Relaxed structures: Mo2IrCu

Hydrostatic pressure was applied to Mo2IrCu. The atoms and the lattice relaxed at each pressure.

Mo2IrCu (Pmm2), at 2 GPa, relaxed in PBEsol (VASP):
{"group": "Pmm2", "cell": {"a": 2.699, "b": 4.349, "c": 4.747}, "sites": [["Cu", "1d", 0.5, 0.5, 0.6652], ["Ir", "1c", 0.5, 0, 0.3418], ["Mo", "1a", 0, 0, 0.8283], ["Mo", "1b", 0, 0.5, 0.1647]]}

Mo2IrCu (Pmm2), at 4 GPa, relaxed in PBEsol (VASP):
{"group": "Pmm2", "cell": {"a": 2.693, "b": 4.34, "c": 4.736}, "sites": [["Cu", "1d", 0.5, 0.5, 0.6652], ["Ir", "1c", 0.5, 0, 0.3418], ["Mo", "1a", 0, 0, 0.8283], ["Mo", "1b", 0, 0.5, 0.1647]]}

Mo2IrCu (Pmm2), at 6 GPa, relaxed in PBEsol (VASP):
{"group": "Pmm2", "cell": {"a": 2.687, "b": 4.331, "c": 4.725}, "sites": [["Cu", "1d", 0.5, 0.5, 0.6652], ["Ir", "1c", 0.5, 0, 0.3418], ["Mo", "1a", 0, 0, 0.8283], ["Mo", "1b", 0, 0.5, 0.1647]]}

Mo2IrCu (Pmm2), at 8 GPa, relaxed in PBEsol (VASP):
{"group": "Pmm2", "cell": {"a": 2.681, "b": 4.322, "c": 4.714}, "sites": [["Cu", "1d", 0.5, 0.5, 0.6652], ["Ir", "1c", 0.5, 0, 0.3419], ["Mo", "1a", 0, 0, 0.8283], ["Mo", "1b", 0, 0.5, 0.1647]]}
